Crystal record: MnTi2P2O10 (Fdd2)

The starting structure is that of CdV2P2O10 (Fdd2), with Cd replaced by Mn, and V replaced by Ti.

VASP relaxed the atoms and the lattice in PBE+U, with PBE PAW potentials (O, P, Ti_pv, Mn_pv), a 520 eV cutoff, Gaussian smearing of 0.05 eV, U = 3.9 eV on Mn d and 4×4×4 k-points along the computed cell's own vectors. r2SCAN was run once at that geometry, with no U, from the same starting spins. The spins are collinear and spin–orbit coupling is left out, so no moment has an orbital part. An atom's moment is the part within a sphere round it, so the atoms' moments needn't add up to the cell's. In a test, such moments on V to Ni lay typically 0.2 to 0.4 μB from measured ordered moments. In a test, a search of spin orders like the one below ended with antiparallel spins for three in four known antiferromagnets, and with parallel ones for seven in eight ferromagnets.

Computing times, on virtual CPUs of a shared server
Method | k-points | Work | Runs | Total CPU time
PBE+U (VASP) | 4×4×4 | 1 cell of 30 atoms, relaxed | 10 | 5.5 h
r2SCAN (VASP) | 4×4×4 | 1 cell of 30 atoms, fixed geometry | 1 | 89 min
A total includes any relaxation, mostly from another method's geometry, and further runs for band edges, spin states, other properties or references, whose cells and meshes can differ.

A machine-learned potential finds that the relaxed structure, once disturbed, distorts and gains about 29 meV per atom or more. The PBE+U formation energy is against the pure elements, each relaxed by the same method but with no U on Mn. It includes the fitted corrections of Wang et al. (2021) that the Materials Project uses: −0.687 eV for each O and −1.668 eV for each Mn. In a test on known compounds, such values lay typically 0.05 eV per atom from measured enthalpies, and over 0.18 in one case of ten. It doesn't show whether the crystal is stable against other compounds.

The crystal is orthorhombic (Fdd2). Its 30-atom cell in extended XYZ format, in Å:
30
Lattice="0 8.1914 3.6429 5.7448 0 3.6429 5.7448 8.1914 0" pbc="T T T"
O 7.031 12.045 3.298
O 7.4 8.377 5.546
O 6.962 4.281 3.724
O 11.235 10.849 4.921
O 5.836 10.502 6.14
O 8.362 9.629 3.099
O 8.498 10.926 5.467
O 4.159 8.434 1.476
O 8.736 13.649 5.467
O 6 13.725 4.921
O 3.127 6.753 3.099
O 5.626 9.553 3.645
O 4.459 4.338 3.298
O 7.331 7.949 1.476
O 8.526 6.407 4.318
O 5.864 6.83 3.645
O 4.089 8.006 5.546
O 5.654 5.88 6.14
O 4.528 12.102 3.724
O 2.963 9.976 4.318
P 5.822 12.981 3.575
P 2.795 0.694 1.754
P 5.668 3.402 3.575
P 2.949 7.497 1.754
Ti 4.204 10.394 2.634
Ti 4.414 6.299 4.455
Ti 7.286 5.988 2.634
Ti 7.076 10.084 4.455
Mn 5.745 8.191 7.136
Mn 2.872 4.096 1.672

Spin moments in μB, in the same order of atoms:
PBE+U: 0.01 0.01 0.01 0.00 0.01 0.00 0.00 0.01 0.00 0.00 0.00 0.00 0.01 0.01 0.01 0.00 0.01 0.01 0.01 0.01 0.00 0.00 0.00 0.00 0.00 0.00 0.00 0.00 4.69 4.69
r2SCAN: 0.02 0.02 0.02 0.00 0.01 0.00 0.00 0.02 0.00 0.00 0.00 0.00 0.02 0.02 0.01 0.00 0.02 0.01 0.02 0.01 0.00 0.00 0.00 0.00 0.01 0.01 0.01 0.01 4.64 4.64

Net spin moment of the 30-atom cell: PBE+U gives 10.00 μB, r2SCAN gives 10.00 μB
Formation energy: PBE+U gives −2.911 eV/atom
Volume: PBE+U gives 11.43 Å³ per atom

In PBE+U the state given has parallel spins, and a gap at the computed k-points. Its spins started with sizes of 0.6 μB on Ti and 5 μB on Mn. The crystal was first relaxed from a start with parallel spins, and one other pattern of signs was then tried at that geometry. The first state is the one given. The other had antiparallel spins that cancel, and lay within 1 meV per atom of Mn of it, above or below. So small a difference leaves the true order open. The relaxation kept the symmetry of the atoms and their starting spins. Any distortions of under 0.02 Å were then averaged out.